Relaxed structures: TaNO

Shear strain was applied to TaNO between [001] and [010]. The strain is the decrease of the right angle between them, in hundredths of a radian. Only the atoms relaxed in the strained cells.

TaNO (C2/m), +0.75% shear strain between [001] and [010], relaxed in PBE (VASP):
{"group": "P-1", "cell": {"a": 3.891, "b": 6.759, "c": 6.863, "alpha": 106.78, "beta": 106.34, "gamma": 90.43}, "sites": [["N", "2i", 0.2402, 0.8523, 0.4828], ["N", "2i", 0.4486, 0.1376, 0.8918], ["O", "2i", 0.1356, 0.2101, 0.2679], ["O", "2i", 0.3583, 0.493, 0.7192], ["Ta", "2i", 0.3132, 0.1938, 0.6228], ["Ta", "2i", 0.3952, 0.7925, 0.7952]]}

TaNO (C2/m), +1.5% shear strain between [001] and [010], relaxed in PBE (VASP):
{"group": "P-1", "cell": {"a": 3.891, "b": 6.759, "c": 6.858, "alpha": 106.67, "beta": 106.22, "gamma": 90.86}, "sites": [["N", "2i", 0.2391, 0.8523, 0.4828], ["N", "2i", 0.4512, 0.1376, 0.8918], ["O", "2i", 0.1373, 0.2101, 0.2679], ["O", "2i", 0.3569, 0.493, 0.7193], ["Ta", "2i", 0.315, 0.1938, 0.6228], ["Ta", "2i", 0.3927, 0.7924, 0.7952]]}

TaNO (C2/m), +2.25% shear strain between [001] and [010], relaxed in PBE (VASP):
{"group": "P-1", "cell": {"a": 3.891, "b": 6.76, "c": 6.854, "alpha": 106.55, "beta": 106.1, "gamma": 91.29}, "sites": [["N", "2i", 0.238, 0.8524, 0.4828], ["N", "2i", 0.4538, 0.1377, 0.8918], ["O", "2i", 0.139, 0.2101, 0.2679], ["O", "2i", 0.3556, 0.493, 0.7193], ["Ta", "2i", 0.3167, 0.1938, 0.6228], ["Ta", "2i", 0.3903, 0.7924, 0.7952]]}
